Trigonal La2SnCl2 from first principles

This crystal was built from La2SnI2 (R-3m) by replacing I by Cl.

VASP relaxed the cell in HSE06+D3, with PBE PAW potentials (Cl, Sn_d, La), a 450 eV cutoff, Gaussian smearing of 0.02 eV, 25% exact exchange screened at 0.2 1/Å, and energies, forces and stresses corrected to twice the k-points along each axis by r2SCAN's change. That geometry also served for LDA+SOC (VASP) and RPA@r2SCAN (VASP). A copy was also relaxed with r2SCAN+D3(BJ) (our DFT code).

Computing times, on virtual CPUs of a shared AMD EPYC server
Method | k-points | One run
HSE06+D3 (VASP) | 4×4×4 | not given
r2SCAN+D3(BJ) (our DFT code) | 6×6×6 | 28 s on 1 CPU
LDA+SOC (VASP) | 6×6×6 | not given
TPSS (VASP) | 6×6×6 | not given
CAM-B3LYP (VASP) | 3×3×3 | not given
RPA@r2SCAN (VASP) | n/a | not given
One run is the wall time to compute the 5-atom cell from scratch, at fixed geometry with those k-points, plus any analysis of its bands, orbitals and charges, which differs between methods. Semilocal runs correct the energies, forces and stresses of HSE06+D3 (VASP) for a coarse k-mesh, and a single run's time leaves them out. The RPA's time for a cell covers about twenty starts of its program, on the primitive cell and several k-meshes, which count as one run.

The RPA's numerical error is about 5 meV per atom in a crystal with a clear gap and 15 in one without, or at times three times that, so it doesn't resolve smaller differences. HSE06+D3 (VASP): In tests on layered crystals, this functional mostly had a layer's own lattice within 1%, but put the layers 2 to 3% too far apart. The HSE06+D3 k-mesh is coarse, which can put its gap about 0.05 eV off.

Trigonal, R-3m (No. 166, hexagonal axes), with a = 4.483 Å, c = 28.656 Å
Sn 3a (0, 0, 0)
Cl 6c (0, 0, 0.2175)
La 6c (0, 0, 0.3979)

At 0 K, optPBE-vdW in the program VASP finds no imaginary vibration at the zone centre.

Property | Method and value
Band gap (eV) | HSE06+D3 gives 0.46, r2SCAN+D3(BJ) gives 0.34, LDA+SOC gives 0.05
Formation energy (eV/atom) | r2SCAN+D3(BJ) gives −1.908, RPA@r2SCAN gives −1.734
Volume per atom (Å³) | HSE06+D3 gives 33.25, r2SCAN+D3(BJ) gives 32.71
Harmonic-mean electron mass (m_e) | r2SCAN+D3(BJ) gives 0.370
Harmonic-mean hole mass (m_e) | r2SCAN+D3(BJ) gives 0.64

In HSE06+D3 the gap is indirect; the valence edge is mainly Sn p and La d; the conduction edge is mainly La d. CAM-B3LYP typically makes a semiconductor's gap 2.5 eV too wide. The hybrid CAM-B3LYP in the program VASP disagrees on the band gap, giving 3.25 eV.